Trigonal TiRu3Nb2 from first principles

This crystal was built from TiRu3Al2 (P-3m1; itself made from RuAl by substitution) by replacing Al by Nb.

Method
The DFT code relaxed the cell in PBEsol, with the DFT code's soft PAW datasets, plane waves to 420 eV, Gaussian smearing of 0.1 eV. A copy was also relaxed with the machine-learned potential MACE-MPA-0.

Computing times, on virtual CPUs of a shared Intel Xeon (Granite Rapids) server
Method | k-points | One run
PBEsol | 11×11×8 | 64 s on 1 CPU
MACE-MPA-0 | n/a | under 1 s on 1 CPU
One run is the wall time to compute the 6-atom cell from scratch, at fixed geometry with those k-points, plus any analysis of its bands, orbitals and charges, which differs between methods.

The plasma energy is the unscreened one, from the bands' slopes on the Fermi surface, which was sampled on a fine grid of its own, and not on the k-mesh. It is not the plasmon's energy, which is shifted by transitions between bands. Among metals that have been measured, Drude fits to optical data mostly come within 10% of such values for simple and noble metals. They are up to about 40% lower for transition metals and their compounds, and lower still for strongly correlated ones. The mean over directions is a root mean square. The product ρλ of resistivity and mean free path follows from the Fermi surface alone, which was sampled on a fine grid of its own, and not on the k-mesh. It assumes one mean free path λ for all electrons, and gives neither ρ nor λ by itself. The smaller it is, the less resistivity a thin film's or wire's surfaces add. As a guide to real films it is rough: among metals that have been measured, fits to resistivity against thickness match it for some, and are larger for most, at times tenfold. The mean over directions is a harmonic one.

Structure
{"space_group": "P-3m1 (No. 164)", "abc_angstrom": [4.394, 4.394, 5.398], "angles": [90, 90, 120], "sites": [["Nb", "2d", 0.3333, 0.6667, 0.1676], ["Ti", "1b", 0, 0, 0.5], ["Ru", "2d", 0.6667, 0.3333, 0.3403], ["Ru", "1a", 0, 0, 0]]}

Properties
Property | Method and value
Formation energy (eV/atom) | PBEsol gives −0.353, MACE-MPA-0 gives −0.364
Volume per atom (Å³) | PBEsol gives 15.04, MACE-MPA-0 gives 15.57
Drude plasma energy (mean over directions), in eV | PBEsol gives 4.79
Resistivity times mean free path, ρλ (mean over directions), in 10⁻¹⁶ Ω m² | PBEsol gives 7.53

It has no band gap in PBEsol, and the states at the Fermi level are mainly Ru d and Nb d.

Stability
At 0 K, PBEsol finds an imaginary vibration in a supercell of 108 atoms, which may only come from too few k-points.